Relaxed structures: Cd2ZnTe3

In Cd2ZnTe3, one Zn atom in 4 (site 2 of 2) was replaced by Al, V or Cu. All runs used one cell of 24 atoms, in which the atoms and the lattice relaxed.

Cd2ZnTe3 (P1), relaxed in r2SCAN+D3(BJ):
24
Lattice="-0.0005 8.9854 0.0001 -2.6107 4.4929 7.3762 11.7115 -2.247 -0.0127" pbc="T T T"
Te 4.905 2.247 0.362
Te 4.904 6.739 0.362
Zn 7.41 2.246 1.261
Zn 7.41 6.739 1.261
Te 0.361 2.246 1.623
Te 0.361 6.739 1.623
Cd 3.034 2.246 2.44
Cd 3.034 6.738 2.44
Te 7.884 -0.001 2.669
Te 7.884 4.492 2.669
Zn 10.368 0 3.64
Zn 10.368 4.492 3.64
Te 3.479 4.492 4.011
Te 3.479 8.985 4.011
Cd 6.132 4.492 4.886
Cd 6.132 8.985 4.886
Te -0.948 4.493 5.084
Te -0.948 8.985 5.084
Cd 1.685 4.494 6.154
Cd 1.685 8.986 6.154
Te 6.41 6.738 6.541
Te 6.41 11.231 6.541
Cd 9.086 2.246 7.348
Cd 9.086 6.739 7.348

Al substituting for Zn (site 2 of 2) in Cd2ZnTe3 (P1), 1 in 4, relaxed in r2SCAN:
24
Lattice="-0.0153 9.1313 -0.049 -2.6445 4.5298 7.4289 11.8051 -2.3029 -0.0105" pbc="T T T"
Cd 0.02 4.553 -0.01
Te 4.943 2.291 0.343
Te 4.92 6.845 0.311
Zn 7.441 6.83 1.209
Al 7.474 2.239 1.272
Te 0.363 2.277 1.623
Te 0.338 6.852 1.596
Cd 3.035 6.834 2.41
Cd 3.049 2.259 2.477
Te 7.949 -0.037 2.703
Te 7.927 4.551 2.651
Zn -1.314 2.266 3.699
Zn 10.472 4.521 3.665
Te 3.487 4.565 4.009
Te 3.478 9.109 3.993
Cd 6.144 4.479 4.913
Cd 6.137 9.101 4.893
Te -0.97 4.555 5.108
Te -1.01 9.12 5.077
Cd 1.644 9.103 6.142
Cd 1.685 4.499 6.179
Te 6.446 11.369 6.545
Te 6.446 6.805 6.563
Cd -2.634 4.523 7.42

Al substituting for Zn (site 2 of 2) in Cd2ZnTe3 (P1), 1 in 4, relaxed in PBEsol:
24
Lattice="-0.0161 9.0437 -0.0487 -2.62 4.4865 7.3574 11.6958 -2.282 -0.0097" pbc="T T T"
Cd 0.018 4.509 -0.01
Te 4.878 2.27 0.331
Te 4.872 6.781 0.306
Zn 7.37 6.762 1.198
Al 7.401 2.214 1.261
Te 0.357 2.254 1.606
Te 0.335 6.786 1.58
Cd 3.005 6.765 2.385
Cd 3.017 2.236 2.45
Te 7.858 4.519 2.635
Te 7.879 -0.05 2.688
Zn 10.378 4.478 3.637
Zn -1.299 2.241 3.669
Te 3.453 4.519 3.97
Te 3.445 9.02 3.951
Cd 6.077 9.017 4.845
Cd 6.086 4.438 4.864
Te -0.993 9.033 5.036
Te -0.961 4.509 5.062
Cd 1.668 4.457 6.118
Cd 1.635 9.02 6.082
Te 6.395 6.74 6.487
Te 6.388 11.261 6.48
Cd -2.626 13.522 7.3

Al substituting for Zn (site 2 of 2) in Cd2ZnTe3 (P1), 1 in 4, relaxed in r2SCAN+D3(BJ):
24
Lattice="-0.0157 9.0753 -0.0514 -2.6306 4.5 7.3815 11.7323 -2.2894 -0.0133" pbc="T T T"
Cd 0.022 4.524 -0.013
Te 4.912 2.277 0.338
Te 4.891 6.802 0.305
Zn 7.395 6.787 1.201
Al 7.428 2.223 1.263
Te 0.361 2.262 1.613
Te 0.333 6.81 1.584
Cd 3.015 6.792 2.389
Cd 3.032 2.243 2.461
Te 7.879 4.525 2.629
Te 7.902 -0.04 2.683
Zn 10.404 4.493 3.637
Zn -1.307 2.253 3.675
Te 3.464 4.538 3.984
Te 3.455 9.051 3.969
Cd 6.11 4.449 4.875
Cd 6.103 9.039 4.857
Te -1.01 9.065 5.039
Te -0.968 4.528 5.072
Cd 1.668 4.47 6.14
Cd 1.624 9.044 6.101
Te 6.405 6.758 6.518
Te 6.402 11.297 6.499
Cd -2.62 4.492 7.369

V substituting for Zn (site 2 of 2) in Cd2ZnTe3 (P1), 1 in 4, spin-polarized, relaxed in r2SCAN:
24
Lattice="-0.0161 9.1788 -0.0143 -2.6325 4.5823 7.3675 11.7808 -2.3155 -0.0082" pbc="T T T"
Te 4.94 2.311 0.324
Te 4.909 6.901 0.318
Zn 7.431 6.851 1.193
V 7.464 2.222 1.439
Te 0.361 2.287 1.599
Te 0.352 6.889 1.59
Cd 3.057 2.295 2.415
Cd 3.045 6.879 2.431
Te 7.912 4.665 2.654
Te 7.935 9 2.706
Zn 10.419 4.588 3.623
Zn 10.448 9.117 3.644
Te 3.485 4.586 3.974
Te 3.48 9.183 3.961
Cd 6.145 4.615 4.893
Cd 6.126 9.129 4.905
Te -0.969 4.586 5.045
Te -0.953 9.162 5.086
Cd 1.68 4.603 6.137
Cd 1.699 9.179 6.14
Te 6.431 11.465 6.47
Te 6.4 6.872 6.568
Cd 9.13 2.263 7.338
Cd 9.108 6.854 7.348

V substituting for Zn (site 2 of 2) in Cd2ZnTe3 (P1), 1 in 4, spin-polarized, relaxed in PBEsol:
24
Lattice="-0.0028 9.0263 -0.0029 -2.5953 4.5116 7.3369 11.6583 -2.2603 -0.0046" pbc="T T T"
Cd 11.628 2.252 -0.007
Te 4.928 2.256 0.348
Te 4.867 6.775 0.341
Zn 7.362 6.768 1.228
V 7.406 2.247 1.358
Te 0.366 2.251 1.6
Te 0.354 6.773 1.6
Cd 3.036 2.254 2.411
Cd 3.018 6.767 2.426
Te 7.855 -0.055 2.665
Te 7.843 4.559 2.655
Zn 10.333 4.52 3.637
Zn 10.347 9.01 3.642
Te 3.458 4.509 3.971
Te 3.454 9.026 3.972
Cd 6.09 4.516 4.87
Cd 6.088 9.015 4.869
Te -0.944 4.515 5.046
Te -0.945 9.022 5.07
Cd 1.676 4.515 6.116
Cd 1.682 9.025 6.127
Te 6.341 6.766 6.534
Te 6.386 11.28 6.484
Cd 9.049 2.249 7.315

V substituting for Zn (site 2 of 2) in Cd2ZnTe3 (P1), 1 in 4, spin-polarized, relaxed in r2SCAN+D3(BJ):
24
Lattice="-0.0263 9.1141 -0.0201 -2.6185 4.5483 7.3212 11.711 -2.3124 -0.002" pbc="T T T"
Te 4.912 2.309 0.314
Te 4.873 6.856 0.313
Zn 7.378 6.784 1.184
V 7.407 2.168 1.44
Te 0.357 2.271 1.59
Te 0.343 6.839 1.578
Cd 3.038 2.281 2.391
Cd 3.02 6.824 2.413
Te 7.857 4.604 2.628
Te 7.888 8.91 2.704
Zn 10.346 4.535 3.602
Zn -1.324 11.349 3.634
Te 3.451 9.121 3.928
Te 3.463 4.551 3.953
Cd 6.112 4.576 4.859
Cd 6.079 9.057 4.877
Te -0.966 4.553 5.012
Te -0.961 9.091 5.05
Cd 1.664 4.574 6.102
Cd 1.674 9.124 6.089
Te 6.382 11.379 6.428
Te 6.346 6.816 6.537
Cd 9.077 2.229 7.299
Cd 9.042 6.788 7.305

Cu substituting for Zn (site 2 of 2) in Cd2ZnTe3 (P1), 1 in 4, relaxed in r2SCAN:
24
Lattice="-0.0084 8.9656 0.0149 -2.6186 4.4975 7.3905 11.7851 -2.2524 0.0028" pbc="T T T"
Te 5.008 2.234 0.404
Te 4.942 6.719 0.383
Cu 7.449 2.233 1.303
Zn 7.465 6.717 1.314
Te 0.366 2.247 1.631
Te 0.367 6.72 1.64
Cd 3.061 2.25 2.412
Cd 3.054 6.724 2.46
Te 7.938 0.038 2.653
Te 7.932 4.432 2.66
Zn 10.407 -0.007 3.65
Zn 10.399 4.484 3.653
Te 3.519 4.476 4.046
Te 3.509 8.975 4.048
Cd 6.205 4.524 4.897
Cd 6.192 8.94 4.903
Te -0.948 4.491 5.095
Te -0.952 8.972 5.107
Cd 1.689 4.527 6.187
Cd 1.686 8.945 6.198
Te 6.406 6.729 6.635
Te 6.446 11.21 6.571
Cd 9.138 2.245 7.371
Cd 9.103 6.733 7.36

Cu substituting for Zn (site 2 of 2) in Cd2ZnTe3 (P1), 1 in 4, relaxed in PBEsol:
24
Lattice="-0.007 8.8686 0.0143 -2.593 4.448 7.3176 11.6688 -2.2263 0.0015" pbc="T T T"
Te 4.97 2.211 0.403
Te 4.893 6.648 0.377
Cu 7.375 2.212 1.291
Zn 7.39 6.647 1.307
Te 0.363 2.224 1.613
Te 0.365 6.645 1.623
Cd 3.031 2.224 2.382
Cd 3.024 6.651 2.435
Te 7.856 0.05 2.62
Te 7.85 4.375 2.627
Zn 10.303 -0.004 3.615
Zn 10.295 4.437 3.618
Te 3.488 4.424 4.009
Te 3.478 8.879 4.011
Cd 6.15 4.479 4.846
Cd 6.138 8.84 4.85
Te -0.937 4.443 5.048
Te -0.939 8.874 5.058
Cd 1.67 4.481 6.126
Cd 1.668 8.845 6.137
Te 6.38 11.089 6.503
Te 6.337 6.657 6.574
Cd 9.045 2.221 7.295
Cd 9.011 6.66 7.28

Cu substituting for Zn (site 2 of 2) in Cd2ZnTe3 (P1), 1 in 4, relaxed in r2SCAN+D3(BJ):
24
Lattice="-0.0144 8.8978 0.0219 -2.6054 4.471 7.3547 11.715 -2.2432 0.0015" pbc="T T T"
Te 4.981 2.213 0.407
Te 4.91 6.665 0.389
Cu 7.404 2.212 1.304
Zn 7.414 6.662 1.314
Te 0.362 2.231 1.624
Te 0.361 6.668 1.638
Cd 3.04 2.234 2.397
Cd 3.031 6.671 2.453
Te 7.892 0.034 2.637
Te 7.882 4.394 2.649
Zn 10.346 -0.009 3.632
Zn 10.334 4.447 3.637
Te 3.497 4.438 4.035
Te 3.482 8.908 4.039
Cd 6.172 4.495 4.871
Cd 6.153 8.872 4.879
Te -0.947 4.461 5.07
Te -0.952 8.908 5.086
Cd 1.67 4.498 6.158
Cd 1.665 8.881 6.175
Te 6.395 11.126 6.545
Te 6.358 6.68 6.607
Cd 9.079 2.228 7.33
Cd 9.042 6.682 7.321
